Relaxed structures: Sb

Biaxial strain was applied to pure Sb in the (0001) plane. Positive strain is tensile. The atoms and the rest of the lattice relaxed, so that the only stress is the imposed one.

Sb (R-3m), -2.4% biaxial strain in the (0001) plane, relaxed in PBEsol (VASP):
{"group": "R-3m", "cell": {"a": 4.221, "c": 11.35}, "sites": [["Sb", "6c", 0, 0, 0.263]]}

Sb (R-3m), -2.4% biaxial strain in the (0001) plane, relaxed in LDA (Quantum ESPRESSO):
{"group": "R-3m", "cell": {"a": 4.191, "c": 11.288}, "sites": [["Sb", "6c", 0, 0, 0.2633]]}

Sb (R-3m), -2.4% biaxial strain in the (0001) plane, relaxed in r2SCAN (VASP):
{"group": "R-3m", "cell": {"a": 4.242, "c": 11.939}, "sites": [["Sb", "6c", 0, 0, 0.2681]]}

Sb (R-3m), -2.4% biaxial strain in the (0001) plane, relaxed in PBE+D3 (CP2K):
{"group": "R-3m", "cell": {"a": 4.269, "c": 11.688}, "sites": [["Sb", "6c", 0, 0, 0.266]]}

Sb (R-3m), -1.2% biaxial strain in the (0001) plane, relaxed in PBEsol (VASP):
{"group": "R-3m", "cell": {"a": 4.272, "c": 11.191}, "sites": [["Sb", "6c", 0, 0, 0.2633]]}

Sb (R-3m), -1.2% biaxial strain in the (0001) plane, relaxed in LDA (Quantum ESPRESSO):
{"group": "R-3m", "cell": {"a": 4.243, "c": 11.116}, "sites": [["Sb", "6c", 0, 0, 0.2636]]}

Sb (R-3m), -1.2% biaxial strain in the (0001) plane, relaxed in r2SCAN (VASP):
{"group": "R-3m", "cell": {"a": 4.294, "c": 11.724}, "sites": [["Sb", "6c", 0, 0, 0.2681]]}

Sb (R-3m), -1.2% biaxial strain in the (0001) plane, relaxed in PBE+D3 (CP2K):
{"group": "R-3m", "cell": {"a": 4.321, "c": 11.53}, "sites": [["Sb", "6c", 0, 0, 0.2662]]}

Sb (R-3m), +1.2% biaxial strain in the (0001) plane, relaxed in PBEsol (VASP):
{"group": "R-3m", "cell": {"a": 4.376, "c": 10.901}, "sites": [["Sb", "6c", 0, 0, 0.2638]]}

Sb (R-3m), +1.2% biaxial strain in the (0001) plane, relaxed in LDA (Quantum ESPRESSO):
{"group": "R-3m", "cell": {"a": 4.346, "c": 10.822}, "sites": [["Sb", "6c", 0, 0, 0.2639]]}

Sb (R-3m), +1.2% biaxial strain in the (0001) plane, relaxed in r2SCAN (VASP):
{"group": "R-3m", "cell": {"a": 4.398, "c": 11.395}, "sites": [["Sb", "6c", 0, 0, 0.268]]}

Sb (R-3m), +1.2% biaxial strain in the (0001) plane, relaxed in PBE+D3 (CP2K):
{"group": "R-3m", "cell": {"a": 4.426, "c": 11.259}, "sites": [["Sb", "6c", 0, 0, 0.2665]]}

Sb (R-3m), +2.4% biaxial strain in the (0001) plane, relaxed in PBEsol (VASP):
{"group": "R-3m", "cell": {"a": 4.428, "c": 10.765}, "sites": [["Sb", "6c", 0, 0, 0.2638]]}

Sb (R-3m), +2.4% biaxial strain in the (0001) plane, relaxed in LDA (Quantum ESPRESSO):
{"group": "R-3m", "cell": {"a": 4.397, "c": 10.69}, "sites": [["Sb", "6c", 0, 0, 0.264]]}

Sb (R-3m), +2.4% biaxial strain in the (0001) plane, relaxed in r2SCAN (VASP):
{"group": "R-3m", "cell": {"a": 4.45, "c": 11.244}, "sites": [["Sb", "6c", 0, 0, 0.268]]}

Sb (R-3m), +2.4% biaxial strain in the (0001) plane, relaxed in PBE+D3 (CP2K):
{"group": "R-3m", "cell": {"a": 4.478, "c": 11.129}, "sites": [["Sb", "6c", 0, 0, 0.2666]]}

Sb (R-3m), +2.4% biaxial strain in the (0001) plane, other dimensions held, relaxed in PBEsol (VASP):
{"group": "R-3m", "cell": {"a": 4.428, "c": 11.042}, "sites": [["Sb", "6c", 0, 0, 0.2655]]}

Sb (R-3m), +2.4% biaxial strain in the (0001) plane, other dimensions held, relaxed in LDA (Quantum ESPRESSO):
{"group": "R-3m", "cell": {"a": 4.397, "c": 10.96}, "sites": [["Sb", "6c", 0, 0, 0.2656]]}

Sb (R-3m), +2.4% biaxial strain in the (0001) plane, other dimensions held, relaxed in r2SCAN (VASP):
{"group": "R-3m", "cell": {"a": 4.45, "c": 11.554}, "sites": [["Sb", "6c", 0, 0, 0.2696]]}

Sb (R-3m), +2.4% biaxial strain in the (0001) plane, other dimensions held, relaxed in PBE+D3 (CP2K):
{"group": "R-3m", "cell": {"a": 4.478, "c": 11.39}, "sites": [["Sb", "6c", 0, 0, 0.268]]}
